Computed properties of MgVPO6 (Cm)

This crystal was built from MgV2O6 (C2/m) by replacing 50% of the V by P in an ordered pattern.

LDA: plane-wave DFT (VASP), gave the structure
HSE03: hybrid DFT (our DFT code), at the LDA geometry
BLYP+U: plane-wave DFT (our DFT code; an effective U of 3.1 eV on V d (orthogonalised atomic orbitals)), relaxed for itself

Computing times, on virtual CPUs of a shared Intel Xeon (Granite Rapids) server
Method | k-points | One run
LDA (VASP) | 8×8×4 | not given
BLYP+U (our DFT code) | 8×8×4 | 59 s on 1 CPU
r2SCAN (our DFT code) | 8×8×4 | 81 s on 1 CPU
HSE03 (our DFT code) | 4×4×2 | 71 s on 1 CPU
One run is the wall time to compute the 9-atom cell from scratch, at fixed geometry with those k-points, plus any analysis of its bands, orbitals and charges, which differs between methods.

The cell's proportions changed by 24% as it relaxed. A machine-learned potential finds that this structure, once disturbed, distorts and gains at least 64 meV per atom. The formation energy's elemental references include orthorhombic P. In BLYP+U, the valence edge lies off the points of symmetry and was only roughly located, which at times puts the hole mass 10% or more off.

The crystal is monoclinic (Cm). Its primitive cell in fractional coordinates:
a, b, c = 4.985, 4.985, 6.359 Å; α, β, γ = 101.82°, 101.82°, 40.8°
O 0.2528 0.2528 0.8723
O 0.7419 0.7419 0.0668
O 0.0754 0.0754 0.251
O 0.6323 0.6323 0.6279
O 0.9189 0.9189 0.776
O 0.3678 0.3678 0.3848
Mg 0.0136 0.0136 0.5346
P 0.7671 0.7671 0.8145
V 0.2303 0.2303 0.1721

At 0 K, LDA finds it unstable, with imaginary vibration at the zone centre (down to 114i cm⁻¹).

Property | Method and value
Band gap (eV) | LDA gives 2.12, HSE03 gives 3.59, BLYP+U gives 2.30
Formation energy (eV/atom) | LDA gives −2.678
Volume per atom (Å³) | LDA gives 11.19, BLYP+U gives 13.05
Harmonic-mean hole mass (m_e) | BLYP+U gives 4.61
Mean electronic permittivity | LDA gives 3.61

In LDA the gap is nearly direct; the valence edge is mainly O p; the conduction edge is mainly V d. r2SCAN in our DFT code disagrees on the harmonic-mean hole mass, giving 5.97 m_e.